Relaxed structures: TiPt2Ga

In TiPt2Ga, every Ti atom was replaced by Sc, Zr or Hf. Each began in the structure of TiPt2Ga, and the atoms and the lattice relaxed within its symmetry.

TiPt2Ga (P63/mmc), relaxed in optB88-vdW (VASP):
{"group": "P6_3/mmc", "cell": {"a": 4.242, "c": 8.402}, "sites": [["Ga", "2a", 0, 0, 0], ["Pt", "4f", "1/3", "2/3", 0.5896], ["Ti", "2c", "1/3", "2/3", 0.25]]}

TiPt2Ga (P63/mmc), relaxed in mBEEF (VASP):
{"group": "P6_3/mmc", "cell": {"a": 4.182, "c": 8.22}, "sites": [["Ga", "2a", 0, 0, 0], ["Pt", "4f", "1/3", "2/3", 0.5881], ["Ti", "2c", "1/3", "2/3", 0.25]]}

TiPt2Ga (P63/mmc), relaxed in HSEsol (our DFT code):
{"group": "P6_3/mmc", "cell": {"a": 4.181, "c": 8.224}, "sites": [["Ga", "2a", 0, 0, 0], ["Pt", "4f", "1/3", "2/3", 0.5872], ["Ti", "2c", "1/3", "2/3", 0.25]]}

TiPt2Ga (P63/mmc), relaxed in BLYP (SIESTA):
{"group": "P6_3/mmc", "cell": {"a": 4.32, "c": 8.552}, "sites": [["Ga", "2a", 0, 0, 0], ["Pt", "4f", "1/3", "2/3", 0.5907], ["Ti", "2c", "1/3", "2/3", 0.25]]}

ScPt2Ga (P63/mmc), relaxed in optB88-vdW (VASP):
{"group": "P6_3/mmc", "cell": {"a": 4.289, "c": 8.747}, "sites": [["Ga", "2a", 0, 0, 0], ["Pt", "4f", "1/3", "2/3", 0.5909], ["Sc", "2c", "1/3", "2/3", 0.25]]}

ScPt2Ga (P63/mmc), relaxed in mBEEF (VASP):
{"group": "P6_3/mmc", "cell": {"a": 4.235, "c": 8.597}, "sites": [["Ga", "2a", 0, 0, 0], ["Pt", "4f", "1/3", "2/3", 0.5886], ["Sc", "2c", "1/3", "2/3", 0.25]]}

ScPt2Ga (P63/mmc), relaxed in r2SCAN+SOC (our DFT code):
{"group": "P6_3/mmc", "cell": {"a": 4.26, "c": 8.647}, "sites": [["Ga", "2a", 0, 0, 0], ["Pt", "4f", "1/3", "2/3", 0.5892], ["Sc", "2c", "1/3", "2/3", 0.25]]}

ScPt2Ga (P63/mmc), relaxed in HSE06 (our DFT code):
{"group": "P6_3/mmc", "cell": {"a": 4.266, "c": 8.676}, "sites": [["Ga", "2a", 0, 0, 0], ["Pt", "4f", "1/3", "2/3", 0.5887], ["Sc", "2c", "1/3", "2/3", 0.25]]}

ScPt2Ga (P63/mmc), relaxed in HSEsol (our DFT code):
{"group": "P6_3/mmc", "cell": {"a": 4.232, "c": 8.596}, "sites": [["Ga", "2a", 0, 0, 0], ["Pt", "4f", "1/3", "2/3", 0.5884], ["Sc", "2c", "1/3", "2/3", 0.25]]}

ZrPt2Ga (P63/mmc), relaxed in r2SCAN (our DFT code):
{"group": "P6_3/mmc", "cell": {"a": 4.288, "c": 8.648}, "sites": [["Ga", "2a", 0, 0, 0], ["Pt", "4f", "1/3", "2/3", 0.5879], ["Zr", "2c", "1/3", "2/3", 0.25]]}

ZrPt2Ga (P63/mmc), relaxed in optB88-vdW (VASP):
{"group": "P6_3/mmc", "cell": {"a": 4.321, "c": 8.692}, "sites": [["Ga", "2a", 0, 0, 0], ["Pt", "4f", "1/3", "2/3", 0.5889], ["Zr", "2c", "1/3", "2/3", 0.25]]}

ZrPt2Ga (P63/mmc), relaxed in mBEEF (VASP):
{"group": "P6_3/mmc", "cell": {"a": 4.251, "c": 8.559}, "sites": [["Ga", "2a", 0, 0, 0], ["Pt", "4f", "1/3", "2/3", 0.5877], ["Zr", "2c", "1/3", "2/3", 0.25]]}

ZrPt2Ga (P63/mmc), relaxed in r2SCAN+SOC (our DFT code):
{"group": "P6_3/mmc", "cell": {"a": 4.286, "c": 8.636}, "sites": [["Ga", "2a", 0, 0, 0], ["Pt", "4f", "1/3", "2/3", 0.5878], ["Zr", "2c", "1/3", "2/3", 0.25]]}

ZrPt2Ga (P63/mmc), relaxed in HSE06 (our DFT code):
{"group": "P6_3/mmc", "cell": {"a": 4.286, "c": 8.62}, "sites": [["Ga", "2a", 0, 0, 0], ["Pt", "4f", "1/3", "2/3", 0.587], ["Zr", "2c", "1/3", "2/3", 0.25]]}

ZrPt2Ga (P63/mmc), relaxed in HSEsol (our DFT code):
{"group": "P6_3/mmc", "cell": {"a": 4.255, "c": 8.557}, "sites": [["Ga", "2a", 0, 0, 0], ["Pt", "4f", "1/3", "2/3", 0.5868], ["Zr", "2c", "1/3", "2/3", 0.25]]}

HfPt2Ga (P63/mmc), relaxed in r2SCAN (our DFT code):
{"group": "P6_3/mmc", "cell": {"a": 4.272, "c": 8.606}, "sites": [["Ga", "2a", 0, 0, 0], ["Hf", "2c", "1/3", "2/3", 0.25], ["Pt", "4f", "1/3", "2/3", 0.5885]]}

HfPt2Ga (P63/mmc), relaxed in PBEsol (our DFT code):
{"group": "P6_3/mmc", "cell": {"a": 4.26, "c": 8.535}, "sites": [["Ga", "2a", 0, 0, 0], ["Hf", "2c", "1/3", "2/3", 0.25], ["Pt", "4f", "1/3", "2/3", 0.5882]]}

HfPt2Ga (P63/mmc), relaxed in optB88-vdW (VASP):
{"group": "P6_3/mmc", "cell": {"a": 4.302, "c": 8.654}, "sites": [["Ga", "2a", 0, 0, 0], ["Hf", "2c", "1/3", "2/3", 0.25], ["Pt", "4f", "1/3", "2/3", 0.5895]]}

HfPt2Ga (P63/mmc), relaxed in mBEEF (VASP):
{"group": "P6_3/mmc", "cell": {"a": 4.226, "c": 8.499}, "sites": [["Ga", "2a", 0, 0, 0], ["Hf", "2c", "1/3", "2/3", 0.25], ["Pt", "4f", "1/3", "2/3", 0.5886]]}

HfPt2Ga (P63/mmc), relaxed in r2SCAN+SOC (our DFT code):
{"group": "P6_3/mmc", "cell": {"a": 4.269, "c": 8.59}, "sites": [["Ga", "2a", 0, 0, 0], ["Hf", "2c", "1/3", "2/3", 0.25], ["Pt", "4f", "1/3", "2/3", 0.5883]]}

HfPt2Ga (P63/mmc), relaxed in HSE06 (our DFT code):
{"group": "P6_3/mmc", "cell": {"a": 4.274, "c": 8.604}, "sites": [["Ga", "2a", 0, 0, 0], ["Hf", "2c", "1/3", "2/3", 0.25], ["Pt", "4f", "1/3", "2/3", 0.5874]]}

HfPt2Ga (P63/mmc), relaxed in HSEsol (our DFT code):
{"group": "P6_3/mmc", "cell": {"a": 4.242, "c": 8.537}, "sites": [["Ga", "2a", 0, 0, 0], ["Hf", "2c", "1/3", "2/3", 0.25], ["Pt", "4f", "1/3", "2/3", 0.5872]]}

HfPt2Ga (P63/mmc), relaxed in BLYP (SIESTA):
{"group": "P6_3/mmc", "cell": {"a": 4.381, "c": 8.813}, "sites": [["Ga", "2a", 0, 0, 0], ["Hf", "2c", "1/3", "2/3", 0.25], ["Pt", "4f", "1/3", "2/3", 0.5911]]}

HfPt2Ga (P63/mmc), held on the lattice of TiPt2Ga, relaxed in r2SCAN (our DFT code):
{"group": "P6_3/mmc", "cell": {"a": 4.21, "c": 8.335}, "sites": [["Ga", "2a", 0, 0, 0], ["Hf", "2c", "1/3", "2/3", 0.25], ["Pt", "4f", "1/3", "2/3", 0.5877]]}

HfPt2Ga (P63/mmc), held on the lattice of TiPt2Ga, relaxed in PBEsol (our DFT code):
{"group": "P6_3/mmc", "cell": {"a": 4.198, "c": 8.27}, "sites": [["Ga", "2a", 0, 0, 0], ["Hf", "2c", "1/3", "2/3", 0.25], ["Pt", "4f", "1/3", "2/3", 0.5876]]}

HfPt2Ga (P63/mmc), held on the lattice of TiPt2Ga, relaxed in optB88-vdW (VASP):
{"group": "P6_3/mmc", "cell": {"a": 4.242, "c": 8.403}, "sites": [["Ga", "2a", 0, 0, 0], ["Hf", "2c", "1/3", "2/3", 0.25], ["Pt", "4f", "1/3", "2/3", 0.5885]]}

HfPt2Ga (P63/mmc), held on the lattice of TiPt2Ga, relaxed in mBEEF (VASP):
{"group": "P6_3/mmc", "cell": {"a": 4.182, "c": 8.219}, "sites": [["Ga", "2a", 0, 0, 0], ["Hf", "2c", "1/3", "2/3", 0.25], ["Pt", "4f", "1/3", "2/3", 0.5876]]}

HfPt2Ga (P63/mmc), held on the lattice of TiPt2Ga, relaxed in r2SCAN+SOC (our DFT code):
{"group": "P6_3/mmc", "cell": {"a": 4.209, "c": 8.319}, "sites": [["Ga", "2a", 0, 0, 0], ["Hf", "2c", "1/3", "2/3", 0.25], ["Pt", "4f", "1/3", "2/3", 0.5876]]}

HfPt2Ga (P63/mmc), held on the lattice of TiPt2Ga, relaxed in HSE06 (our DFT code):
{"group": "P6_3/mmc", "cell": {"a": 4.213, "c": 8.285}, "sites": [["Ga", "2a", 0, 0, 0], ["Hf", "2c", "1/3", "2/3", 0.25], ["Pt", "4f", "1/3", "2/3", 0.5866]]}

HfPt2Ga (P63/mmc), held on the lattice of TiPt2Ga, relaxed in HSEsol (our DFT code):
{"group": "P6_3/mmc", "cell": {"a": 4.18, "c": 8.226}, "sites": [["Ga", "2a", 0, 0, 0], ["Hf", "2c", "1/3", "2/3", 0.25], ["Pt", "4f", "1/3", "2/3", 0.5865]]}
